Trigonal RbLi2Au3 from first principles

RbLi2Au3 was modelled from CsAu (Pm-3m) by replacing Cs by Rb, then replacing 66.7% of the Rb by Li in an ordered pattern.

Method
The geometry is from PBE (VASP, 520 eV cutoff) under symmetry constraints. Values from r2SCAN+SOC (our DFT code) and the machine-learned potential PET-MAD-S 1.6 follow a separate relaxation.

Computing times, on virtual CPUs of a shared Intel Xeon (Granite Rapids) server
Method | k-points | One run
PBE (VASP) | 8×8×5 | not given
r2SCAN+SOC (our DFT code) | 8×8×5 | 98 s on 6 CPUs
PET-MAD-S 1.6 | n/a | under 1 s on 1 CPU
One run is the wall time to compute the 6-atom cell from scratch, at fixed geometry with those k-points, plus any analysis of its bands, orbitals and charges, which differs between methods.

An atom moved by 1.2 Å as the cell relaxed, so its bonds may not be those that it was built with. The cell's proportions changed by 45% as it relaxed. The density of states is a broadened average over interpolated bands, and can be 20% or more from the value at the Fermi level itself.

Structure
The crystal is trigonal (P-3m1). Its primitive cell in JSON:
{"lattice_angstrom": [[3.1972, 0.0, 3.1972], [0.0, 3.1972, 3.1972], [-4.6498, -4.6498, 4.6498]], "species": ["Li", "Li", "Rb", "Au", "Au", "Au"], "fractional": [[0.0, 0.0, 0.9648], [0.6667, 0.6667, 0.7019], [0.3333, 0.3333, 0.3333], [0.3333, 0.3333, 0.8333], [0.6667, 0.6667, 0.0237], [0.0, 0.0, 0.6429]]}

Stability
At 0 K, PBE in our DFT code finds no imaginary vibration at the zone centre.

Properties
Property | PBE | r2SCAN+SOC | PET-MAD-S 1.6
Formation energy (eV/atom) | −0.384 | −0.355 | −0.384
Volume per atom (Å³) | 23.77 | 22.71 | 23.27
Bulk modulus (GPa) | n/a | n/a | 30
Density of states within 0.4 eV of E_F (states/eV per atom) | 0.25 | 0.26 | n/a
Shear modulus (GPa) | n/a | n/a | 13

It has no band gap in PBE.